Computed properties of Ga2Al3N2As3 (Cm)

This crystal was built from Ga2Al3P2As3 (Cm; itself made from AlAs by substitution) by replacing P by N.

We optimised the atoms and lattice with plane-wave PBE in VASP, keeping the symmetry. For comparison we relaxed it with the machine-learned potential MACE-MPA-0+D3(BJ).

Computing times, on virtual CPUs of a shared server
Method | k-points | One run
PBE (VASP) | 6×5×6 | 3 min on 2 CPUs
MACE-MPA-0+D3(BJ) | n/a | under 1 s on 1 CPU
One run is the wall time to compute the 10-atom cell from scratch, at fixed geometry with those k-points, plus any analysis of its bands, orbitals and charges, which differs between methods.

The crystal is monoclinic, Cm (No. 8), with a = 19.274 Å, b = 3.652 Å, c = 5.172 Å, β = 105.4°. Its sites are Al 2a (0.4007, 0, 0.466), 2a (0.8223, 0, 0.780), 2a (0.5986, 0, 0.664); N 2a (0.9061, 0, 0.648), 2a (0.0919, 0, 0.828); Ga 2a (0.9998, 0, 0.951), 2a (0.1798, 0, 0.143); As 2a (0.4998, 0, 0.253), 2a (0.3009, 0, 0.056), 2a (0.7000, 0, 0.461).

Property | Method and value
Formation energy (eV/atom) | PBE gives −0.427, MACE-MPA-0+D3(BJ) gives −0.504
Volume per atom (Å³) | PBE gives 17.55, MACE-MPA-0+D3(BJ) gives 16.82
Bulk modulus (GPa) | MACE-MPA-0+D3(BJ) gives 90

It has no band gap in PBE.

At 0 K, MACE-MPA-0+D3(BJ) finds no imaginary vibration in a supercell of 80 atoms.